Relaxed structures: In3AlGa2N6

A uniaxial stress strained In3AlGa2N6 along [0001]. Positive strain is tensile. The atoms and the rest of the lattice relaxed, so that the only stress is the imposed one.

In3AlGa2N6 (P31m), -3% uniaxial strain along [0001], relaxed in PBEsol:
{"group": "P31m", "cell": {"a": 5.831, "c": 5.317}, "sites": [["Al", "1a", 0, 0, 0.4982], ["Ga", "2b", "1/3", "2/3", 0.4993], ["In", "3c", 0, 0.3312, 0.0005], ["N", "1a", 0, 0, 0.1505], ["N", "2b", "1/3", "2/3", 0.1407], ["N", "3c", 0, 0.3253, 0.5965]]}

In3AlGa2N6 (P31m), -1.5% uniaxial strain along [0001], relaxed in PBEsol:
{"group": "P31m", "cell": {"a": 5.805, "c": 5.399}, "sites": [["Al", "1a", 0, 0, 0.4967], ["Ga", "2b", "1/3", "2/3", 0.4975], ["In", "3c", 0, 0.3311, 0.9982], ["N", "1a", 0, 0, 0.1529], ["N", "2b", "1/3", "2/3", 0.1429], ["N", "3c", 0, 0.3253, 0.5984]]}

In3AlGa2N6 (P31m), +1.5% uniaxial strain along [0001], relaxed in PBEsol:
{"group": "P31m", "cell": {"a": 5.76, "c": 5.563}, "sites": [["Al", "1a", 0, 0, 0.4942], ["Ga", "2b", "1/3", "2/3", 0.4943], ["In", "3c", 0, 0.3309, 0.9945], ["N", "1a", 0, 0, 0.1567], ["N", "2b", "1/3", "2/3", 0.1464], ["N", "3c", 0, 0.3254, 0.6015]]}

In3AlGa2N6 (P31m), +3% uniaxial strain along [0001], relaxed in PBEsol:
{"group": "P31m", "cell": {"a": 5.74, "c": 5.646}, "sites": [["Al", "1a", 0, 0, 0.4932], ["Ga", "2b", "1/3", "2/3", 0.4929], ["In", "3c", 0, 0.3308, 0.9931], ["N", "1a", 0, 0, 0.1583], ["N", "2b", "1/3", "2/3", 0.1478], ["N", "3c", 0, 0.3255, 0.6026]]}

In3AlGa2N6 (P31m), +3% uniaxial strain along [0001], other dimensions held, relaxed in PBEsol:
{"group": "P31m", "cell": {"a": 5.781, "c": 5.646}, "sites": [["Al", "1a", 0, 0, 0.5067], ["Ga", "2b", "1/3", "2/3", 0.5068], ["In", "3c", 0, 0.3309, 0.0058], ["N", "1a", 0, 0, 0.8426], ["N", "2b", "1/3", "2/3", 0.8531], ["N", "3c", 0, 0.3254, 0.3978]]}
